Crystal record: PbHgTe2 (P-6m2)

PbHgTe2 was derived from PbZnS2 (P-6m2; itself made from GaSe by substitution) by replacing S by Te, then replacing Zn by Cd, then replacing Cd by Hg.

The geometry is from rev-vdW-DF2 (VASP, 450 eV cutoff) under symmetry constraints.

Computing times, on virtual CPUs of a shared server
Method | k-points | One run
rev-vdW-DF2 (VASP) | 9×9×2 | 2.6 min on 6 CPUs
r2SCAN+rVV10 (VASP) | 9×9×2 | 34 min on 2 CPUs
HSE06 (VASP) | 5×5×1 | 9.9 min on 4 CPUs
One run is the wall time to compute the 8-atom cell from scratch, at fixed geometry with those k-points, plus any analysis of its bands, orbitals and charges, which differs between methods.

A machine-learned potential finds that this structure, once disturbed, distorts and gains at least 42 meV per atom. The density of states is a broadened average over interpolated bands, and can be 20% or more from the value at the Fermi level itself. The orbitals' densities at the program's own Fermi level add up to more than the rev-vdW-DF2 density of states. Two such values in three are over 10% too low, and some by half.

Hexagonal, P-6m2 (No. 187), with a = 4.580 Å, c = 18.789 Å
Te 2i (2/3, 1/3, 0.1789), 2h (1/3, 2/3, 0.3902)
Hg 2i (2/3, 1/3, 0.3458)
Pb 2g (0, 0, 0.0971)

Property | rev-vdW-DF2
Formation energy (eV/atom) | −0.001
Volume per atom (Å³) | 42.66
Density of states at E_F (states/eV per atom) | 0.21

It has no band gap in rev-vdW-DF2, and the states at the Fermi level are mainly Te p. Local-orbital LDA in the program CP2K disagrees on the volume per atom, giving 39.57 Å³.

At 0 K, local-orbital LDA in the program CP2K finds a vibration that is very soft or unstable.